Trigonal Pt3Pb3Se5Te from first principles

This crystal was built from Sn3Ge3Se5Te (P3m1; itself made from GeSe by substitution) by replacing Ge by Pb, then replacing Sn by Pt.

r2SCAN: meta-GGA DFT (VASP), gave the structure
HSE06: hybrid DFT (VASP), at the r2SCAN geometry
PBEsol: plane-wave DFT (VASP), relaxed for itself

Computing times, on virtual CPUs of a shared Intel Xeon server
Method | k-points | One run
r2SCAN (VASP) | 9×9×2 | not given
r2SCAN (GPAW) | 9×9×2 | 4.3 min on 8 CPUs
PBEsol (VASP) | 9×9×2 | not given
MS0 (VASP) | 9×9×2 | not given
r2SCAN+rVV10 (VASP) | 9×9×2 | not given
HSE06 (VASP) | 8×8×2 | not given
One run is the wall time to compute the 12-atom cell from scratch, at fixed geometry with those k-points, plus any analysis of its bands, orbitals and charges, which differs between methods. HSE06 (VASP) takes its exact exchange from every second k-point along each axis.

An atom moved by 0.8 Å as the cell relaxed, so its bonds may not be those that it was built with. HSE06 tends to make a metal's bands too wide and its moments too large, so a GGA is often nearer to measurement. The density of states is a broadened average over interpolated bands, and can be 20% or more from the value at the Fermi level itself.

data_Pt3Pb3Se5Te
_symmetry_space_group_name_H-M 'P3m1'
_symmetry_Int_Tables_number 156
_cell_length_a 3.827
_cell_length_b 3.827
_cell_length_c 22.888
_cell_angle_alpha 90
_cell_angle_beta 90
_cell_angle_gamma 120
loop_
_atom_site_label
_atom_site_fract_x
_atom_site_fract_y
_atom_site_fract_z
Pb1 0.3333 0.6667 0.1726
Pb2 0.3333 0.6667 0.6525
Pb3 0.6667 0.3333 0.8298
Se1 0.6667 0.3333 0.0604
Se2 0.3333 0.6667 0.4227
Se3 0.6667 0.3333 0.542
Se4 0 0 0.7391
Se5 0.3333 0.6667 0.9474
Pt1 0 0 0.0033
Pt2 0.6667 0.3333 0.3511
Pt3 0 0 0.49
Te1 0 0 0.2891

Formation energy (eV/atom): r2SCAN gives −0.282, PBEsol gives −0.245
Volume per atom (Å³): r2SCAN gives 24.20, PBEsol gives 23.30
Density of states within 0.4 eV of E_F (states/eV per atom): r2SCAN gives 0.44, HSE06 gives 0.35, PBEsol gives 0.46

It has no band gap in r2SCAN. It has none in HSE06 either. The machine-learned potential SevenNet-l3i5 has no result, as it relaxes the crystal to another structure.